Monoclinic Ir2AuCu21 from first principles

Ir2AuCu21 was derived from AgCu7 (Pmmm) by replacing 66.7% of the Ag by Ir in an ordered pattern, then replacing Ag by Au.

Method
r2SCAN: meta-GGA DFT (our DFT code), gave the structure
HSE06: hybrid DFT (our DFT code), relaxed for itself
PET-OMat-S: machine-learned potential, relaxed for itself
HSE12: hybrid DFT (our DFT code), relaxed for itself

Computing times, on virtual CPUs of a shared AMD EPYC server
Method | k-points | One run
r2SCAN (our DFT code) | 7×5×3 | 3 min on 2 CPUs
r2SCAN (VASP) | 7×5×3 | not given
r2SCAN+rVV10 (our DFT code) | 7×5×3 | 1.7 min on 6 CPUs
HSE06 (our DFT code) | 7×5×3 | 2.5 min on 16 CPUs
HSE12 (our DFT code) | 7×5×3 | 2.2 min on 16 CPUs
PET-OMat-S | n/a | 1.1 s on 1 CPU
One run is the wall time to compute the 24-atom cell from scratch, at fixed geometry with those k-points, plus any analysis of its bands, orbitals and charges, which differs between methods.

HSE06 tends to make a metal's bands too wide and its moments too large, so a GGA is often nearer to measurement. HSE12 tends to make a metal's bands too wide and its moments too large, so a GGA is often nearer to measurement. HSE12 is a refit of the screened hybrid HSE06, with more exact exchange. The density of states is a broadened average over interpolated bands, and can be 20% or more from the value at the Fermi level itself.

Structure
data_Ir2AuCu21
_symmetry_space_group_name_H-M 'P2/m'
_symmetry_Int_Tables_number 10
_cell_length_a 4.419
_cell_length_b 10.318
_cell_length_c 6.335
_cell_angle_alpha 90
_cell_angle_beta 92.19
_cell_angle_gamma 90
loop_
_atom_site_label
_atom_site_fract_x
_atom_site_fract_y
_atom_site_fract_z
Cu1 0.3339 0 0.1668
Cu2 0 0 0.5
Cu3 0.3364 0.2437 0.169
Cu4 0 0.2408 0.5
Cu5 0.8342 0.1216 0.1656
Cu6 0.5 0.1213 0.5
Cu7 0.16 0.365 0.8368
Cu8 0.5 0.3648 0.5
Ir1 0.3452 0.5 0.1628
Au1 0 0.5 0.5

Properties
Method | Formation energy (eV/atom) | Volume per atom (Å³) | Bulk modulus (GPa) | Density of states within 0.4 eV of E_F (states/eV per atom)
r2SCAN | 0.049 | 12.03 | n/a | 0.44
HSE06 | 0.055 | 12.47 | n/a | 0.32
PET-OMat-S | 0.044 | 12.40 | 152 | n/a
HSE12 | n/a | 12.49 | n/a | 0.27

It has no band gap in r2SCAN, and the states at the Fermi level are mainly Ir d and Cu d. It has none in HSE06 or HSE12 either.

Stability
At 0 K, PET-OMat-S finds no imaginary vibration in a supercell of 48 atoms. In r2SCAN it is unstable against its elements.